Relaxed structures: Ta3GeSi5

The outermost plane of Si on both faces of a (001) film of Ta3GeSi5 was replaced by Ga or Sn. The film has 18 atoms in its cell. They relaxed, at the in-plane lattice that an earlier step gave it.

A (001) film of Ta3GeSi5, about 13 Å thick ({0001} on the underlying hexagonal axes), relaxed in PBE (GPAW):
18
Lattice="4.8431 0.0001 0 -2.4152 4.1905 0 0 0 24.1031" pbc="T T F"
Si 3.599 0.896 6.312
Si -1.146 3.45 6.428
Ta 1.213 2.069 6.572
Si 1.135 0.663 8.701
Ge 1.242 3.537 8.679
Ta 3.615 2.094 8.753
Si -0.006 1.344 10.937
Ta 2.397 0.009 10.956
Si 2.419 2.849 10.961
Si 3.666 0.686 13.142
Ta 1.197 2.091 13.147
Si -1.267 3.533 13.166
Ta 3.611 2.1 15.35
Si 1.131 0.672 15.403
Ge 1.256 3.514 15.424
Ta 2.386 0.034 17.531
Si -0.017 1.491 17.675
Si 2.567 2.686 17.791

A (001) film of Ta3GeSi5, about 13 Å thick ({0001} on the underlying hexagonal axes), with Ga for the outermost Si, relaxed in PBE (GPAW):
18
Lattice="4.8431 0.0001 0 -2.4152 4.1905 0 0 0 24.4671" pbc="T T F"
Ga 3.632 0.665 6.425
Ga -1.192 3.53 6.481
Ta 1.221 2.067 6.78
Si 1.149 0.669 8.899
Ta 3.62 2.101 8.903
Ge 1.244 3.549 8.878
Si 0.003 1.358 11.101
Si 2.434 2.863 11.13
Ta 2.407 0.026 11.151
Si 3.685 0.692 13.337
Ta 1.217 2.091 13.317
Si -1.251 3.534 13.366
Si 1.142 0.68 15.568
Ta 3.62 2.101 15.564
Ge 1.267 3.509 15.59
Ta 2.388 0.042 17.687
Ga 0.03 1.411 17.986
Ga 2.383 2.831 18.042

A (001) film of Ta3GeSi5, about 13 Å thick ({0001} on the underlying hexagonal axes), with Sn for the outermost Si, relaxed in PBE (GPAW):
18
Lattice="4.8431 0.0001 0 -2.4152 4.1905 0 0 0 24.4671" pbc="T T F"
Sn 3.65 0.731 5.32
Sn -1.163 3.533 6.426
Ta 1.249 2.103 6.771
Si 1.145 0.711 8.915
Ta 3.612 2.087 8.909
Ge 1.228 3.57 8.869
Si -0.036 1.34 11.113
Si 2.398 2.842 11.11
Ta 2.38 0 11.162
Ta 1.181 2.081 13.305
Si 3.649 0.672 13.357
Si -1.286 3.508 13.354
Si 1.178 0.656 15.552
Ta 3.604 2.101 15.558
Ge 1.278 3.485 15.598
Ta 2.434 0.048 17.696
Sn 0.047 1.434 18.041
Sn 2.45 2.813 19.147
